Relaxed structures: InGa5Te6

Sheets with different numbers of layers were taken from layered InGa5Te6, stacked as in the bulk. Each sheet stands free in vacuum, and its atoms and in-plane lattice relaxed.

A sheet of InGa5Te6 (Cm), 1 layer, relaxed in PBE+D3(BJ) (GPAW):
12
Lattice="4.1208 0 0 -2.0604 11.8307 0 0 0 18.6511" pbc="T T F"
Te 0 6.418 6.48
Te 2.06 10.015 7.194
Te 2.06 2.725 7.306
Ga 2.06 7.431 7.888
Ga 0 4.286 8.064
Ga 0 10.635 8.815
Ga 2.06 1.146 9.507
Ga 2.06 7.557 10.348
In 0 4.411 10.659
Te 0 9.139 11.055
Te 0 1.612 11.188
Te 2.06 5.611 12.179

A sheet of InGa5Te6 (Cm), 2 layers, relaxed in PBE+D3(BJ) (GPAW):
24
Lattice="4.1308 0 0 -2.0654 11.8783 0 0 0 26.0669" pbc="T T F"
Te 0 6.447 6.474
Te 2.065 10.05 7.213
Te 2.065 2.713 7.275
Ga 2.065 7.457 7.885
Ga 0 4.281 8.017
Ga 0 10.666 8.831
Ga 2.065 1.145 9.49
Ga 2.065 7.57 10.347
In 0 4.427 10.605
Te 0 9.147 11.063
Te 0 1.643 11.159
Te 2.065 5.588 12.13
Te 2.065 10.972 13.917
Te 2.065 2.703 14.6
Te 0 7.345 14.78
Ga 2.065 0.118 15.303
Ga 2.065 8.889 15.545
Ga 0 3.354 16.211
Ga 0 5.699 16.928
Ga 2.065 0.261 17.763
In 2.065 8.974 18.135
Te 0 1.852 18.451
Te 2.065 6.157 18.612
Te 0 10.21 19.623
